Computed properties of NaMnAsO4 (I-4)

NaMnAsO4 was modelled from NaZnAsO4 (I-4) by replacing Zn by Mn.

VASP relaxed the cell in PBEsol, with PBE PAW potentials (O, Na_pv, Mn_pv, As), a 520 eV cutoff, Gaussian smearing of 0.02 eV. That geometry also served for r2SCAN+SOC (VASP). A copy was also relaxed with the hybrid HSE06 (VASP).

Computing times, on virtual CPUs of a shared Intel Xeon server
Method | k-points | One run
PBEsol (VASP) | 7×7×7 | not given
r2SCAN (GPAW) | 7×7×7 | 9.5 min on 8 CPUs
r2SCAN+SOC (VASP) | 7×7×7 | not given
MVS (VASP) | 7×7×7 | not given
HSEsol (VASP) | 3×3×3 | not given
HSE06 (VASP) | 3×3×3 | not given
One run is the wall time to compute the 7-atom cell from scratch, at fixed geometry with those k-points, plus any analysis of its bands, orbitals and charges, which differs between methods. Semilocal runs correct the energies, forces and stresses of HSEsol (VASP) and HSE06 (VASP) for a coarse k-mesh, and a single run's time leaves them out.

The formation energy's elemental references include antiferromagnetic fcc Mn. The HSE06 k-mesh is coarse, which can put its gap about 0.05 eV off. Bulk NaMnAsO4 was computed with parallel spins. At its relaxed geometry under PBEsol, the lower of two antiparallel starts ends within 15 meV per magnetic atom, so the true order is left open.

The crystal is tetragonal (I-4). Its primitive cell in extended XYZ format, in Å:
7
Lattice="-2.5022 2.5022 4.3698 2.5022 -2.5022 4.3698 2.5022 2.5022 -4.3698" pbc="T T T"
O 1.157 -0.825 3.403
O 1.678 1.346 0.966
O 1.346 3.327 -0.966
O 0.825 1.157 5.336
Na 0 0 0
Mn 2.502 0 2.185
As 0 0 4.37

Na has 4 O at 2.36 Å; Mn has 4 O at 1.99 Å; As has 4 O at 1.72 Å.

At 0 K, PBEsol finds no imaginary vibration at the zone centre.

Property | PBEsol | HSE06 | r2SCAN+SOC
Band gap (eV) | 1.07 | 3.61 | 1.72
Formation energy (eV/atom) | −1.491 | −1.730 | n/a
Spin moment per atom (μB) | 0.71 | 0.71 | 0.71
Volume per atom (Å³) | 15.63 | 15.97 | n/a
Bulk modulus (GPa) | 36 | n/a | n/a
Harmonic-mean electron mass (m_e) | 0.406 | 0.450 | n/a

In PBEsol the valence edge is mainly Mn d. Local-orbital vdW-DF-cx in the program SIESTA has no result, as it relaxes the parent to another structure.